Relaxed structures: AgAuSn

In AgAuSn, every Au atom was replaced by Co, Ni, Cu or Pd. Each began in the structure of AgAuSn, and the atoms and the lattice relaxed within its symmetry.

AgCuSn (I4/mmm), relaxed in PBEsol:
{"group": "I4/mmm", "cell": {"a": 3.977, "c": 13.252}, "sites": [["Ag", "4c", 0, 0.5, 0], ["Cu", "4e", 0, 0, 0.1359], ["Sn", "4e", 0, 0, 0.3304]]}

AgPdSn (I4/mmm), held on the lattice of AgAuSn, relaxed in PBEsol:
{"group": "I4/mmm", "cell": {"a": 4.102, "c": 14.06}, "sites": [["Ag", "4c", 0, 0.5, 0], ["Pd", "4e", 0, 0, 0.1398], ["Sn", "4e", 0, 0, 0.3315]]}
